Relaxed structures: MoW2N3

Hydrostatic pressure was applied to MoW2N3. The atoms and the lattice relaxed at each pressure.

MoW2N3 (I4/mmm), at 2 GPa, relaxed in r2SCAN:
{"group": "I4/mmm", "cell": {"a": 2.893, "c": 14.655}, "sites": [["Mo", "2b", 0, 0, 0.5], ["N", "2a", 0, 0, 0], ["N", "4e", 0, 0, 0.3011], ["W", "4e", 0, 0, 0.1525]]}

MoW2N3 (I4/mmm), at 2 GPa, relaxed in PBE:
{"group": "I4/mmm", "cell": {"a": 2.906, "c": 14.703}, "sites": [["Mo", "2b", 0, 0, 0.5], ["N", "2a", 0, 0, 0], ["N", "4e", 0, 0, 0.301], ["W", "4e", 0, 0, 0.1523]]}

MoW2N3 (I4/mmm), at 4 GPa, relaxed in r2SCAN:
{"group": "I4/mmm", "cell": {"a": 2.889, "c": 14.619}, "sites": [["Mo", "2b", 0, 0, 0.5], ["N", "2a", 0, 0, 0], ["N", "4e", 0, 0, 0.3012], ["W", "4e", 0, 0, 0.1524]]}

MoW2N3 (I4/mmm), at 4 GPa, relaxed in PBE:
{"group": "I4/mmm", "cell": {"a": 2.902, "c": 14.667}, "sites": [["Mo", "2b", 0, 0, 0.5], ["N", "2a", 0, 0, 0], ["N", "4e", 0, 0, 0.301], ["W", "4e", 0, 0, 0.1521]]}

MoW2N3 (I4/mmm), at 6 GPa, relaxed in r2SCAN:
{"group": "I4/mmm", "cell": {"a": 2.884, "c": 14.586}, "sites": [["Mo", "2b", 0, 0, 0.5], ["N", "2a", 0, 0, 0], ["N", "4e", 0, 0, 0.3012], ["W", "4e", 0, 0, 0.1523]]}

MoW2N3 (I4/mmm), at 6 GPa, relaxed in PBE:
{"group": "I4/mmm", "cell": {"a": 2.897, "c": 14.632}, "sites": [["Mo", "2b", 0, 0, 0.5], ["N", "2a", 0, 0, 0], ["N", "4e", 0, 0, 0.301], ["W", "4e", 0, 0, 0.152]]}
